Crystal record: SnZnSSe (Pmmn)

This crystal was modelled from SnGeSSe (Pmmn; itself made from GeSe by substitution) by replacing Ge by Zn.

PBEsol: plane-wave DFT (GPAW), gave the structure
PET-OMat-S: machine-learned potential, relaxed for itself

Computing times, on virtual CPUs of a shared Intel Xeon server
Method | k-points | One run
PBEsol (GPAW) | 6×4×3 | 2.2 min on 2 CPUs
HSE06 (VASP) | 4×3×2 | not given
PET-OMat-S | n/a | under 1 s on 1 CPU
One run is the wall time to compute the 8-atom cell from scratch, at fixed geometry with those k-points, plus any analysis of its bands, orbitals and charges, which differs between methods. Semilocal runs correct the energies, forces and stresses of HSE06 (VASP) for a coarse k-mesh, and a single run's time leaves them out.

A machine-learned potential finds that this structure, once disturbed, distorts and gains at least 131 meV per atom. The formation energy's elemental references include the S8 molecule.

The crystal is orthorhombic (Pmmn). Its primitive cell in fractional coordinates:
a, b, c = 3.809, 5.596, 7.987 Å; α, β, γ = 90°, 90°, 90°
S 0 0.5 0.8218
S 0.5 0 0.1782
Zn 0 0 0.3632
Zn 0.5 0.5 0.6368
Se 0 0.5 0.3935
Se 0.5 0 0.6065
Sn 0 0 0.8648
Sn 0.5 0.5 0.1352

Zn has 2 S at 2.41 and 4 Se at 2.72 to 2.81 Å; Sn has 2 S at 2.82 and 2 Se at 2.81 Å.

Property | Method and value
Formation energy (eV/atom) | PBEsol gives −0.420, PET-OMat-S gives −0.413
Volume per atom (Å³) | PBEsol gives 21.28, PET-OMat-S gives 23.08
Highest TO phonon at Γ (cm⁻¹) | PBEsol gives 216, PET-OMat-S gives 233

It has no band gap in PBEsol. r2SCAN in the program VASP has no result, as its relaxation didn't settle in 14 steps. r2SCAN in the program GPAW has no result, as it relaxes the parent to another structure.

At 0 K, PBEsol finds it unstable, with imaginary vibration at the zone centre (down to 81i cm⁻¹).